InGaSSe (Cm)

The starting structure is that of InSe (R3m), with 1/2 of the In replaced by Ga and 1/2 of the Se replaced by S in one ordered arrangement.

How was it computed?
We optimised the atoms and lattice with plane-wave PBE+D3(BJ) in GPAW, keeping the symmetry. We then ran the hybrid PBE0@PBE (GPAW) on the result. For comparison we relaxed it with the machine-learned potential PET-OMAD-S+D3(BJ).

Computing times, on virtual CPUs of a shared server
Method | k-points | One run
PBE+D3(BJ) (GPAW) | 6×6×6 | 15 min on 8 CPUs
PBE0@PBE (GPAW) | 4×4×4 | 48 min on 8 CPUs
PET-OMAD-S+D3(BJ) | n/a | under 1 s on 1 CPU
One run is the wall time to compute the 16-atom cell from scratch, at fixed geometry with those k-points, plus any analysis of its bands, orbitals and charges, which differs between methods.

The formation energy's elemental references include the S8 molecule.

Where are the atoms?
The crystal is monoclinic (Cm). Its primitive cell in extended XYZ format, in Å:
16
Lattice="0 -3.8128 0 -9.7951 1.9064 0.0745 -2.3014 1.9064 -10.8302" pbc="T T T"
S -6.628 -1.906 -2.873
S -10.431 1.906 -5.553
S -8.629 0 -8.55
S -2.409 -1.906 -3.114
Ga -12.067 0 -10.75
Ga -6.514 0 -9.617
Ga -10.111 0 -4.129
Ga -8.068 0 -2.718
Se -2.495 -1.906 -8.383
Se -4.523 0 -0.356
Se -4.279 0 -5.503
Se -8.217 0 -0.247
In -2.107 0 -1.476
In -8.295 1.906 -6.926
In -6.054 -1.906 -5.33
In -4.31 0 -8.162

What is known of its stability?
At 0 K, PET-OMAD-S+D3(BJ) finds no imaginary vibration in a supercell of 64 atoms.

What does the calculation predict?
Method | Band gap (eV) | Formation energy (eV/atom) | Volume per atom (Å³) | Bulk modulus (GPa)
PBE+D3(BJ) | 0.79 | −0.582 | 25.32 | n/a
PBE0@PBE | 2.09 | n/a | n/a | n/a
PET-OMAD-S+D3(BJ) | n/a | −0.549 | 23.73 | 37

In PBE+D3(BJ) the gap is direct; the valence edge is mainly S p and Se p.